Crystal record: TiTaSi (Pnma)

This crystal was derived from HfTaSi (Pnma; itself made from HfMoSi by substitution) by replacing Hf by Ti.

PBEsol: plane-wave DFT (VASP), gave the structure
MACE-MPA-0: machine-learned potential, relaxed for itself
SCAN: meta-GGA DFT (VASP), at the PBEsol geometry

Computing times, on virtual CPUs of a shared server
Method | k-points | One run
PBEsol (VASP) | 5×9×4 | 4.6 min on 1 CPU
SCAN (VASP) | 5×9×4 | 3.2 min on 4 CPUs
MACE-MPA-0 | n/a | under 1 s on 1 CPU
One run is the wall time to compute the 12-atom cell from scratch, at fixed geometry with those k-points, plus any analysis of its bands, orbitals and charges, which differs between methods.

The density of states is a broadened average over interpolated bands, and can be 20% or more from the value at the Fermi level itself.

The crystal is orthorhombic (Pnma). Its primitive cell in fractional coordinates:
a, b, c = 6.711, 3.42, 8.319 Å; α, β, γ = 90°, 90°, 90°
Si 0.2446 0.25 0.639
Si 0.7554 0.75 0.361
Si 0.7446 0.25 0.861
Si 0.2554 0.75 0.139
Ti 0.0469 0.25 0.3295
Ti 0.9531 0.75 0.6705
Ti 0.5469 0.25 0.1705
Ti 0.4531 0.75 0.8295
Ta 0.3641 0.75 0.4342
Ta 0.6359 0.25 0.5658
Ta 0.8641 0.75 0.0658
Ta 0.1359 0.25 0.9342

Formation energy (eV/atom): PBEsol gives −0.629, MACE-MPA-0 gives −0.585
Volume per atom (Å³): PBEsol gives 15.91, MACE-MPA-0 gives 16.12
Bulk modulus (GPa): MACE-MPA-0 gives 176
Density of states within 0.4 eV of E_F (states/eV per atom): PBEsol gives 0.58, SCAN gives 0.53

It has no band gap in PBEsol, and the states at the Fermi level are mainly Ti d and Ta d.

At 0 K, MACE-MPA-0 finds no imaginary vibration in a supercell of 48 atoms.